Crystal record: TaWCo3 (Cc)

This crystal was built from Ta2Co3 (Fdd2) by replacing 50% of the Ta by W in an ordered pattern.

How was it computed?
The geometry is from r2SCAN (our DFT code, 500 eV cutoff) under symmetry constraints. Single-point runs followed with the hybrid HSE06 (our DFT code). Values from PBEsol (our DFT code) follow a separate relaxation.

Computing times, on virtual CPUs of a shared AMD EPYC server
Method | k-points | One run
r2SCAN (our DFT code) | 7×7×7 | 3.3 min on 1 CPU
r2SCAN (VASP) | 7×7×7 | not given
PBEsol (our DFT code) | 7×7×7 | 1.8 min on 1 CPU
mBEEF (VASP) | 7×7×7 | not given
r2SCAN (our DFT code, second run) | 7×7×7 | 1.9 min on 1 CPU
HSE06 (our DFT code) | 7×7×7 | 2.8 min on 8 CPUs
One run is the wall time to compute the 10-atom cell from scratch, at fixed geometry with those k-points, plus any analysis of its bands, orbitals and charges, which differs between methods.

The properties listed below are for a state with no moment on Co. HSE06 tends to make a metal's bands too wide and its moments too large, so a GGA is often nearer to measurement. The density of states is a broadened average over interpolated bands, and can be 20% or more from the value at the Fermi level itself. The k-mesh alone can make changes of about 3% in the density of states, so its trend here is hardly resolved.

What does the calculation predict?
Property | r2SCAN | HSE06 | PBEsol
Formation energy (eV/atom) | 0.080 | n/a | −0.104
Volume per atom (Å³) | 12.73 | n/a | 12.60
Density of states within 0.4 eV of E_F (states/eV per atom) | 0.79 | 0.50 | 0.86

It has no band gap in r2SCAN. It has none in HSE06 either.

What is known of its stability?
At 0 K, the machine-learned potential PET-OMat-S finds no imaginary vibration in a supercell of 80 atoms. In r2SCAN it is unstable against its elements.

Where are the atoms?
The crystal is monoclinic (Cc). Its primitive cell in JSON:
{"lattice_angstrom": [[0.0, 5.8676, 2.6314], [4.1193, -0.0008, 2.6328], [4.1193, 5.8684, -0.0013]], "species": ["Co", "Co", "Co", "Co", "Co", "Co", "Ta", "Ta", "W", "W"], "fractional": [[0.8917, 0.8872, 0.1098], [0.1388, 0.1402, 0.3628], [0.3677, 0.6864, 0.4184], [0.685, 0.3618, 0.5239], [0.7226, 0.8316, 0.5636], [0.8208, 0.7261, 0.8882], [0.7276, 0.281, 0.871], [0.1296, 0.379, 0.969], [0.2707, 0.7169, 0.134], [0.3716, 0.116, 0.5331]]}